Crystal record: BaMgAg2Te2F2 (P4mm)

BaMgAg2Te2F2 was built from BaSrAg2Te2F2 (P4mm) by replacing Sr by Mg.

How was it computed?
Our DFT code relaxed the cell in r2SCAN, with our DFT code's soft PAW datasets, plane waves to 500 eV, Gaussian smearing of 0.02 eV. That geometry also served for the hybrid HSE06 (VASP). A copy was also relaxed with PBEsol (our DFT code).

Computing times, on virtual CPUs of a shared AMD EPYC server
Method | k-points | One run
r2SCAN (our DFT code) | 6×6×3 | 64 s on 1 CPU
PBEsol (our DFT code) | 6×6×3 | 38 s on 1 CPU
SCAN (GPAW) | 6×6×3 | not given
r2SCAN-L (VASP) | 6×6×3 | not given
r2SCANh (VASP) | 3×3×2 | not given
HSE06 (VASP) | 3×3×2 | not given
One run is the wall time to compute the 8-atom cell from scratch, at fixed geometry with those k-points, plus any analysis of its bands, orbitals and charges, which differs between methods.

A machine-learned potential finds that this structure, once disturbed, distorts and gains at least 98 meV per atom. Spin-orbit coupling is left out of the properties listed below, though the crystal holds Te.

Where are the atoms?
Tetragonal, P4mm (No. 99), with a = 4.201 Å, c = 9.981 Å
F 2c (0, 1/2, 0.534)
Mg 1b (1/2, 1/2, 0.628)
Ag 2c (0, 1/2, 0.993)
Te 1a (0, 0, 0.794), 1b (1/2, 1/2, 0.194)
Ba 1a (0, 0, 0.369)

What does the calculation predict?
Property | Method and value
Band gap (eV) | r2SCAN gives 0.71, HSE06 gives 0.89, PBEsol gives 0.22
Formation energy (eV/atom) | r2SCAN gives −1.758, PBEsol gives −1.594
Volume per atom (Å³) | r2SCAN gives 22.01, PBEsol gives 21.19
Harmonic-mean electron mass (m_e) | r2SCAN gives 0.138
Harmonic-mean hole mass (m_e) | r2SCAN gives 0.59
Highest TO phonon at Γ (cm⁻¹) | r2SCAN gives 273, PBEsol gives 266

In r2SCAN the gap is indirect; the valence edge is mainly Te p; the conduction edge is mainly Mg s and Te s. The hybrid r2SCANh in the program VASP disagrees on the band gap, giving 1.16 eV.

What is known of its stability?
At 0 K, r2SCAN finds it unstable, with imaginary vibration at the zone centre (down to 182i cm⁻¹).